Crystal record: Zr2Ti3MoN6 (P3m1)

This crystal was modelled from Zr2Ti3VN6 (P3m1; itself made from TiN by substitution) by replacing V by Mo.

Method
Structure relaxed by r2SCAN in our DFT code. Also run on that structure: the hybrid HSE06 (our DFT code). Relaxed separately: PBEsol (our DFT code).

Computing times, on virtual CPUs of a shared AMD EPYC server
Method | k-points | One run
r2SCAN (our DFT code) | 11×11×2 | 48 s on 1 CPU
PBEsol (our DFT code) | 11×11×2 | 32 s on 1 CPU
r2SCAN+SOC (our DFT code) | 11×11×2 | 1.9 min on 1 CPU
SCAN+rVV10 (VASP) | 11×11×2 | not given
HSE06 (our DFT code) | 10×10×2 | 66 s on 4 CPUs
One run is the wall time to compute the 12-atom cell from scratch, at fixed geometry with those k-points, plus any analysis of its bands, orbitals and charges, which differs between methods.

A machine-learned potential finds that this structure, once disturbed, distorts and gains at least 9 meV per atom. HSE06 tends to make a metal's bands too wide and its moments too large, so a GGA is often nearer to measurement. The density of states is a broadened average over interpolated bands, and can be 20% or more from the value at the Fermi level itself.

Structure
The crystal is trigonal (P3m1). Its primitive cell in extended XYZ format, in Å:
12
Lattice="3.0909 0 0 -1.5454 2.6768 0 0 0 15.122" pbc="T T T"
N 0 1.785 13.738
N 0 0 11.416
N 1.545 0.892 8.881
N 0 1.785 6.178
N 0 0 3.774
N 1.545 0.892 1.4
Ti 1.545 0.892 12.557
Ti 1.545 0.892 4.972
Ti 0 1.785 2.582
Mo 0 1.785 10.131
Zr 0 0 0.018
Zr 0 0 7.524

Properties
Property | Method and value
Formation energy (eV/atom) | r2SCAN gives −1.611, PBEsol gives −1.616
Volume per atom (Å³) | r2SCAN gives 10.43, PBEsol gives 10.20
Bulk modulus (GPa) | PBEsol gives 293
Density of states within 0.4 eV of E_F (states/eV per atom) | r2SCAN gives 0.46, HSE06 gives 0.34, PBEsol gives 0.46
Shear modulus (GPa) | PBEsol gives 163
Debye temperature from elasticity (K) | PBEsol gives 745

It has no band gap in r2SCAN, and the states at the Fermi level are mainly Ti d and Mo d. It has none in HSE06 either.

Stability
At 0 K, PBEsol finds no imaginary vibration at the zone centre, though the machine-learned potential PET-OMat-S finds it unstable, with imaginary vibration in a supercell of 48 atoms (down to 187i cm⁻¹).